Relaxed structures: InAlPSb

One point defect at a time was put into InAlPSb: Sb-on-P antisite (site 2 of 3); In vacancy (site 1 of 3); P-on-In antisite (site 2 of 3). The perfect cell has 24 atoms. Its lattice was held, and the atoms relaxed.

InAlPSb (Pmm2), relaxed in vdW-DF-C09 (SIESTA):
{"group": "Pmm2", "cell": {"a": 4.268, "b": 4.272, "c": 18.018}, "sites": [["Al", "1a", 0, 0, 0.3424], ["Al", "1a", 0, 0, 0.6526], ["Al", "1d", 0.5, 0.5, 0.5163], ["In", "1a", 0, 0, 0.9962], ["In", "1d", 0.5, 0.5, 0.1924], ["In", "1d", 0.5, 0.5, 0.8001], ["P", "1b", 0, 0.5, 0.7186], ["P", "1c", 0.5, 0, 0.2744], ["P", "1c", 0.5, 0, 0.5852], ["Sb", "1b", 0, 0.5, 0.0941], ["Sb", "1b", 0, 0.5, 0.4292], ["Sb", "1c", 0.5, 0, 0.8982]]}

A neutral Sb-on-P antisite (site 2 of 3) in InAlPSb (Pmm2), 24-atom cell, relaxed in r2SCAN (our DFT code):
24
Lattice="-4.2521 4.2509 0 4.2521 4.2509 0 0 4.2509 -18.059" pbc="T T T"
Sb -2.126 8.502 -16.354
Sb 2.126 8.502 -16.354
In -2.164 6.376 -14.608
In 2.164 6.376 -14.608
P 0 6.376 -13.21
P 0 10.627 -13.11
Al 0 4.299 -11.967
Al 0 8.453 -11.967
Sb -2.126 8.502 -10.424
Sb 2.126 8.502 -10.424
Al -2.287 6.376 -8.878
Al 2.287 6.376 -8.878
P 0 2.125 -7.485
Sb 0 6.376 -7.529
Al 0 4.13 -6.143
Al 0 8.622 -6.143
P -2.126 4.251 -4.962
P 2.126 4.251 -4.962
In -2.06 6.376 -3.516
In 2.06 6.376 -3.516
Sb 0 2.125 -1.84
Sb 0 6.376 -1.703
In 0 0.054 -0.034
In 0 4.196 -0.034

A neutral Sb-on-P antisite (site 2 of 3) in InAlPSb (Pmm2), 24-atom cell, relaxed in PBEsol (our DFT code):
24
Lattice="-4.2437 4.2403 0 4.2437 4.2403 0 0 4.2403 -17.9141" pbc="T T T"
Sb -2.122 8.481 -16.224
Sb 2.122 8.481 -16.224
In -2.169 6.361 -14.489
In 2.169 6.361 -14.489
P 0 6.361 -13.121
P 0 10.601 -12.995
Al 0 4.295 -11.877
Al 0 8.426 -11.877
Sb -2.122 8.481 -10.341
Sb 2.122 8.481 -10.341
Al -2.287 6.361 -8.802
Al 2.287 6.361 -8.802
Sb 0 6.361 -7.465
P 0 2.12 -7.416
Al 0 4.118 -6.087
Al 0 8.603 -6.087
P -2.122 4.24 -4.921
P 2.122 4.24 -4.921
In -2.043 6.361 -3.492
In 2.043 6.361 -3.492
Sb 0 2.12 -1.846
Sb 0 6.361 -1.674
In 0 0.07 -0.035
In 0 4.171 -0.035

A neutral Sb-on-P antisite (site 2 of 3) in InAlPSb (Pmm2), 24-atom cell, relaxed in vdW-DF-C09 (SIESTA):
24
Lattice="-4.2716 4.2678 0 4.2716 4.2678 0 0 4.2678 -18.018" pbc="T T T"
Sb -2.136 8.536 -16.319
Sb 2.136 8.536 -16.319
In -2.188 6.402 -14.578
In 2.188 6.402 -14.578
P 0 6.402 -13.199
P 0 10.67 -13.062
Al 0 4.326 -11.941
Al 0 8.477 -11.941
Sb -2.136 8.536 -10.401
Sb 2.136 8.536 -10.401
Al -2.298 6.402 -8.857
Al 2.298 6.402 -8.857
P 0 2.134 -7.462
Sb 0 6.402 -7.509
Al 0 4.147 -6.125
Al 0 8.656 -6.125
P -2.136 4.268 -4.952
P 2.136 4.268 -4.952
In -2.052 6.402 -3.506
In 2.052 6.402 -3.506
Sb 0 2.134 -1.862
Sb 0 6.402 -1.677
In 0 0.075 -0.035
In 0 4.193 -0.035

A neutral In vacancy (site 1 of 3) in InAlPSb (Pmm2), 24-atom cell, spin-polarized, relaxed in r2SCAN (our DFT code):
23
Lattice="-4.2521 4.2509 0 4.2521 4.2509 0 0 4.2509 -18.059" pbc="T T T"
Sb -2.691 8.502 -16.507
Sb 2.691 8.502 -16.507
In -2.126 6.376 -14.623
In 2.126 6.376 -14.623
P 0 6.42 -13.124
P 0 10.584 -13.124
Al 0 4.251 -11.922
Al 0 8.502 -11.859
Sb -2.144 8.502 -10.317
Sb 2.144 8.502 -10.317
Al -2.126 6.376 -8.739
Al 2.126 6.376 -8.739
P 0 2.111 -7.489
P 0 6.39 -7.489
Al 0 4.251 -6.285
Al 0 8.502 -6.237
P -2.087 4.251 -5.055
P 2.087 4.251 -5.055
In -2.126 6.376 -3.564
In 2.126 6.376 -3.564
Sb 0 1.565 -1.686
Sb 0 6.937 -1.686
In 0 4.251 -0.068

A neutral In vacancy (site 1 of 3) in InAlPSb (Pmm2), 24-atom cell, spin-polarized, relaxed in PBEsol (our DFT code):
23
Lattice="-4.2437 4.2403 0 4.2437 4.2403 0 0 4.2403 -17.9141" pbc="T T T"
Sb -2.7 8.481 -16.441
Sb 2.7 8.481 -16.441
In -2.122 6.361 -14.551
In 2.122 6.361 -14.551
P 0 6.406 -13.058
P 0 10.555 -13.058
Al 0 4.24 -11.862
Al 0 8.481 -11.785
Sb -2.144 8.481 -10.244
Sb 2.144 8.481 -10.244
Al -2.122 6.361 -8.66
Al 2.122 6.361 -8.66
P 0 2.104 -7.413
P 0 6.377 -7.413
Al 0 4.24 -6.217
Al 0 8.481 -6.158
P -2.082 4.24 -4.981
P 2.082 4.24 -4.981
In -2.122 6.361 -3.495
In 2.122 6.361 -3.495
Sb 0 1.544 -1.609
Sb 0 6.936 -1.609
In 0 4.24 -0.062

A neutral In vacancy (site 1 of 3) in InAlPSb (Pmm2), 24-atom cell, spin-polarized, relaxed in vdW-DF-C09 (SIESTA):
23
Lattice="-4.2716 4.2678 0 4.2716 4.2678 0 0 4.2678 -18.018" pbc="T T T"
Sb -2.71 8.536 -16.541
Sb 2.71 8.536 -16.541
In -2.136 6.402 -14.648
In 2.136 6.402 -14.648
P 0 6.449 -13.132
P 0 10.622 -13.132
Al 0 4.268 -11.93
Al 0 8.536 -11.845
Sb -2.16 8.536 -10.304
Sb 2.16 8.536 -10.304
Al -2.136 6.402 -8.717
Al 2.136 6.402 -8.717
P 0 2.116 -7.458
P 0 6.419 -7.458
Al 0 4.268 -6.255
Al 0 8.536 -6.188
P -2.094 4.268 -5.01
P 2.094 4.268 -5.01
In -2.136 6.402 -3.503
In 2.136 6.402 -3.503
Sb 0 1.563 -1.613
Sb 0 6.973 -1.613
In 0 4.268 -0.061

A neutral P-on-In antisite (site 2 of 3) in InAlPSb (Pmm2), 24-atom cell, spin-polarized, relaxed in r2SCAN (our DFT code):
24
Lattice="-4.2521 4.2509 0 4.2521 4.2509 0 0 4.2509 -18.059" pbc="T T T"
Sb -2.126 8.372 -16.271
Sb 2.126 8.632 -16.271
In 2.126 6.376 -14.585
P -2.126 6.376 -14.499
P -0.014 6.376 -13.159
P 0.014 10.627 -13.159
Al 0 4.251 -11.932
Al 0 8.502 -11.932
Sb -2.126 8.511 -10.352
Sb 2.126 8.493 -10.352
Al -2.126 6.376 -8.777
Al 2.126 6.376 -8.764
P 0.004 2.125 -7.512
P -0.004 6.376 -7.512
Al 0 4.251 -6.284
Al 0 8.502 -6.284
P -2.126 4.24 -5.073
P 2.126 4.262 -5.073
In -2.126 6.376 -3.624
In 2.126 6.376 -3.573
Sb 0.03 2.125 -1.807
Sb -0.03 6.376 -1.807
In 0 4.251 -0.024
In 0 8.502 -0.024

A neutral P-on-In antisite (site 2 of 3) in InAlPSb (Pmm2), 24-atom cell, spin-polarized, relaxed in PBEsol (our DFT code):
24
Lattice="-4.2437 4.2403 0 4.2437 4.2403 0 0 4.2403 -17.9141" pbc="T T T"
Sb -2.122 8.352 -16.115
Sb 2.122 8.609 -16.115
In 2.122 6.361 -14.451
P -2.122 6.361 -14.364
P -0.051 6.361 -13.083
P 0.051 10.601 -13.083
Al 0 4.24 -11.856
Al 0 8.481 -11.856
Sb -2.122 8.501 -10.282
Sb 2.122 8.46 -10.282
Al -2.122 6.361 -8.715
Al 2.122 6.361 -8.681
P 0.009 2.12 -7.456
P -0.009 6.361 -7.456
Al 0 4.24 -6.237
Al 0 8.481 -6.237
P -2.122 4.224 -5.033
P 2.122 4.257 -5.033
In -2.122 6.361 -3.608
In 2.122 6.361 -3.535
Sb 0.04 2.12 -1.783
Sb -0.04 6.361 -1.783
In 0 4.24 -0.006
In 0 8.481 -0.006

A neutral P-on-In antisite (site 2 of 3) in InAlPSb (Pmm2), 24-atom cell, spin-polarized, relaxed in vdW-DF-C09 (SIESTA):
24
Lattice="-4.2716 4.2678 0 4.2716 4.2678 0 0 4.2678 -18.018" pbc="T T T"
Sb -2.136 8.409 -16.234
Sb 2.136 8.662 -16.234
In 2.136 6.402 -14.554
P -2.136 6.402 -14.442
P -0.024 6.402 -13.131
P 0.024 10.67 -13.131
Al 0 4.268 -11.903
Al 0 8.536 -11.903
Sb -2.136 8.549 -10.327
Sb 2.136 8.523 -10.327
Al -2.136 6.402 -8.756
Al 2.136 6.402 -8.734
P 0.007 2.134 -7.493
P -0.007 6.402 -7.493
Al 0 4.268 -6.271
Al 0 8.536 -6.271
P -2.136 4.25 -5.069
P 2.136 4.286 -5.069
In -2.136 6.402 -3.634
In 2.136 6.402 -3.555
Sb 0.04 2.134 -1.808
Sb -0.04 6.402 -1.808
In 0 4.268 -0.024
In 0 8.536 -0.024
